Relaxed structures: Pt2ZnGa2

In Pt2ZnGa2, every Pt atom was replaced by Ag or Au. Each began in the structure of Pt2ZnGa2, and the atoms and the lattice relaxed within its symmetry.

Pt2ZnGa2 (P-3m1), relaxed in r2SCAN+D3(BJ)-ATM+SOC (our DFT code):
{"group": "P-3m1", "cell": {"a": 4.215, "c": 5.194}, "sites": [["Ga", "2d", "1/3", "2/3", 0.65], ["Pt", "2d", "1/3", "2/3", 0.1707], ["Zn", "1a", 0, 0, 0]]}

Pt2ZnGa2 (P-3m1), relaxed in MS0 (VASP):
{"group": "P-3m1", "cell": {"a": 4.227, "c": 5.108}, "sites": [["Ga", "2d", "1/3", "2/3", 0.6529], ["Pt", "2d", "1/3", "2/3", 0.1674], ["Zn", "1a", 0, 0, 0]]}

Ag2ZnGa2 (P-3m1), relaxed in PBEsol (our DFT code):
{"group": "P-3m1", "cell": {"a": 4.414, "c": 5.208}, "sites": [["Ag", "2d", "1/3", "2/3", 0.1428], ["Ga", "2d", "1/3", "2/3", 0.6347], ["Zn", "1a", 0, 0, 0]]}

Ag2ZnGa2 (P-3m1), relaxed in r2SCAN+D3(BJ)-ATM+SOC (our DFT code):
{"group": "P-3m1", "cell": {"a": 4.419, "c": 5.218}, "sites": [["Ag", "2d", "1/3", "2/3", 0.1431], ["Ga", "2d", "1/3", "2/3", 0.6333], ["Zn", "1a", 0, 0, 0]]}

Ag2ZnGa2 (P-3m1), relaxed in HSE06 (our DFT code):
{"group": "P-3m1", "cell": {"a": 4.488, "c": 5.263}, "sites": [["Ag", "2d", "1/3", "2/3", 0.1387], ["Ga", "2d", "1/3", "2/3", 0.6305], ["Zn", "1a", 0, 0, 0]]}

Ag2ZnGa2 (P-3m1), relaxed in HSE12s (our DFT code):
{"group": "P-3m1", "cell": {"a": 4.497, "c": 5.273}, "sites": [["Ag", "2d", "1/3", "2/3", 0.138], ["Ga", "2d", "1/3", "2/3", 0.6295], ["Zn", "1a", 0, 0, 0]]}

Au2ZnGa2 (P-3m1), relaxed in r2SCAN+D3(BJ)-ATM+SOC (our DFT code):
{"group": "P-3m1", "cell": {"a": 4.395, "c": 5.231}, "sites": [["Au", "2d", "1/3", "2/3", 0.1787], ["Ga", "2d", "1/3", "2/3", 0.6612], ["Zn", "1a", 0, 0, 0]]}

Au2ZnGa2 (P-3m1), relaxed in MS0 (VASP):
{"group": "P-3m1", "cell": {"a": 4.388, "c": 5.18}, "sites": [["Au", "2d", "1/3", "2/3", 0.1742], ["Ga", "2d", "1/3", "2/3", 0.6596], ["Zn", "1a", 0, 0, 0]]}

Au2ZnGa2 (P-3m1), relaxed in HSE06 (our DFT code):
{"group": "P-3m1", "cell": {"a": 4.47, "c": 5.19}, "sites": [["Au", "2d", "1/3", "2/3", 0.1633], ["Ga", "2d", "1/3", "2/3", 0.6499], ["Zn", "1a", 0, 0, 0]]}

Au2ZnGa2 (P-3m1), relaxed in HSE12s (our DFT code):
{"group": "P-3m1", "cell": {"a": 4.473, "c": 5.187}, "sites": [["Au", "2d", "1/3", "2/3", 0.1623], ["Ga", "2d", "1/3", "2/3", 0.649], ["Zn", "1a", 0, 0, 0]]}

Au2ZnGa2 (P-3m1), held on the lattice of Pt2ZnGa2, relaxed in r2SCAN (our DFT code):
{"group": "P-3m1", "cell": {"a": 4.223, "c": 5.229}, "sites": [["Au", "2d", "1/3", "2/3", 0.1819], ["Ga", "2d", "1/3", "2/3", 0.6578], ["Zn", "1a", 0, 0, 0]]}

Au2ZnGa2 (P-3m1), held on the lattice of Pt2ZnGa2, relaxed in PBEsol (our DFT code):
{"group": "P-3m1", "cell": {"a": 4.213, "c": 5.202}, "sites": [["Au", "2d", "1/3", "2/3", 0.1766], ["Ga", "2d", "1/3", "2/3", 0.6548], ["Zn", "1a", 0, 0, 0]]}

Au2ZnGa2 (P-3m1), held on the lattice of Pt2ZnGa2, relaxed in r2SCAN+D3(BJ)-ATM+SOC (our DFT code):
{"group": "P-3m1", "cell": {"a": 4.215, "c": 5.195}, "sites": [["Au", "2d", "1/3", "2/3", 0.181], ["Ga", "2d", "1/3", "2/3", 0.6575], ["Zn", "1a", 0, 0, 0]]}

Au2ZnGa2 (P-3m1), held on the lattice of Pt2ZnGa2, relaxed in MS0 (VASP):
{"group": "P-3m1", "cell": {"a": 4.224, "c": 5.119}, "sites": [["Au", "2d", "1/3", "2/3", 0.1764], ["Ga", "2d", "1/3", "2/3", 0.6573], ["Zn", "1a", 0, 0, 0]]}

Au2ZnGa2 (P-3m1), held on the lattice of Pt2ZnGa2, relaxed in HSE06 (our DFT code):
{"group": "P-3m1", "cell": {"a": 4.263, "c": 5.173}, "sites": [["Au", "2d", "1/3", "2/3", 0.1692], ["Ga", "2d", "1/3", "2/3", 0.6496], ["Zn", "1a", 0, 0, 0]]}

Au2ZnGa2 (P-3m1), held on the lattice of Pt2ZnGa2, relaxed in HSE12s (our DFT code):
{"group": "P-3m1", "cell": {"a": 4.261, "c": 5.165}, "sites": [["Au", "2d", "1/3", "2/3", 0.1686], ["Ga", "2d", "1/3", "2/3", 0.649], ["Zn", "1a", 0, 0, 0]]}
